Orthorhombic Na3Fe2O4 from first principles

The starting structure is that of K3Ni2O4 (Cmcm), with Ni replaced by Fe, and K replaced by Na.

VASP relaxed the atoms and the lattice in PBE+U, with PBE PAW potentials (O, Na_pv, Fe_pv), a 520 eV cutoff, Gaussian smearing of 0.05 eV, U = 5.3 eV on Fe d and 5×5×2 k-points along the computed cell's own vectors. r2SCAN was run once at that geometry, with no U, from the same starting spins. The spins are collinear and spin–orbit coupling is left out, so no moment has an orbital part. An atom's moment is the part within a sphere round it, so the atoms' moments needn't add up to the cell's. In a test, such moments on V to Ni lay typically 0.2 to 0.4 μB from measured ordered moments. In a test, a search of spin orders like the one below ended with antiparallel spins for three in four known antiferromagnets, and with parallel ones for seven in eight ferromagnets.

Computing times, on virtual CPUs of a shared Intel Xeon server
Method | k-points | Work | Runs | Total CPU time
PBE+U (VASP) | 5×5×2 | 1 cell of 18 atoms, relaxed | 11 | 3.2 h
r2SCAN (VASP) | 5×5×2 | 1 cell of 18 atoms, fixed geometry | 1 | 44 min
A total includes any relaxation, mostly from another method's geometry, and further runs for band edges, spin states, other properties or references, whose cells and meshes can differ.

The PBE+U formation energy is against the pure elements, each relaxed by the same method but with no U on Fe. It includes the fitted corrections of Wang et al. (2021) that the Materials Project uses: −0.687 eV for each O and −2.256 eV for each Fe. In a test on known compounds, such values lay typically 0.05 eV per atom from measured enthalpies, and over 0.18 in one case of ten. It doesn't show whether the crystal is stable against other compounds.

The crystal is orthorhombic (Cmcm). Its 18-atom cell in fractional coordinates:
a, b, c = 5.028, 5.028, 10.906 Å; α, β, γ = 90°, 90°, 109.47°
O 0.3532 0.1996 0.6092
O 0.3532 0.1996 0.8908
O 0.8004 0.6468 0.6092
O 0.1996 0.3532 0.1092
O 0.6468 0.8004 0.3908
O 0.8004 0.6468 0.8908
O 0.1996 0.3532 0.3908
O 0.6468 0.8004 0.1092
Na 0.8397 0.1603 0.25
Na 0.1603 0.8397 0.75
Na 0.8531 0.1469 0.5564
Na 0.1469 0.8531 0.0564
Na 0.1469 0.8531 0.4436
Na 0.8531 0.1469 0.9436
Fe 0.5681 0.4319 0.75
Fe 0.5 0.5 0.5
Fe 0.5 0.5 0
Fe 0.4319 0.5681 0.25

Spin moments in μB, in the same order of atoms:
PBE+U: 0.06 0.06 0.06 0.06 0.06 0.06 0.06 0.06 0.00 0.00 0.00 0.00 0.00 0.00 3.70 −2.98 −2.98 3.70
r2SCAN: 0.05 0.05 0.05 0.05 0.05 0.05 0.05 0.05 0.00 0.00 0.00 0.00 0.00 0.00 3.57 −2.74 −2.74 3.57

Property | Method and value
Net spin moment of the 18-atom cell | PBE+U gives 2.00 μB, r2SCAN gives 2.00 μB
Formation energy | PBE+U gives −1.594 eV/atom
Volume | PBE+U gives 14.44 Å³ per atom

In PBE+U the state given has antiparallel spins that don't cancel, and a gap at the computed k-points. Its spins started with sizes of 5 μB on Fe. The crystal was first relaxed from a start with parallel spins, and two other patterns of signs were then tried at that geometry. The lower lay 13 meV per atom of Fe below the first state, so it was relaxed in its turn and is the one given. The first had parallel spins, with a net moment of 14.00 μB for this cell. An order that wasn't tried may lie lower. The relaxation kept the symmetry of the atoms and their starting spins. Any distortions of under 0.02 Å were then averaged out.